Relaxed structures: RhPt

Films of RhPt with (110) faces were cut to different thicknesses. Each has the bulk's composition, and bare surfaces. Indices refer to the conventional cell of the ordered crystal (P4/mmm). On the cubic axes of the simpler crystal in which Rh and Pt aren't told apart, (110) is of the type {100}. The in-plane lattice was held at the bulk's, and all atoms relaxed.

The (110) surface of RhPt (P4/mmm), 11.6 Å film, relaxed in PBEsol (VASP):
12
Lattice="3.842 0 0 0 3.8504 0 0 0 22.6314" pbc="T T F"
Pt 1.921 0 6.554
Rh 0 1.925 6.576
Rh 0 0 8.417
Pt 1.921 1.925 8.424
Pt 1.921 0 10.347
Rh 0 1.925 10.343
Rh 0 0 12.289
Pt 1.921 1.925 12.284
Pt 1.921 0 14.207
Rh 0 1.925 14.214
Rh 0 0 16.055
Pt 1.921 1.925 16.078
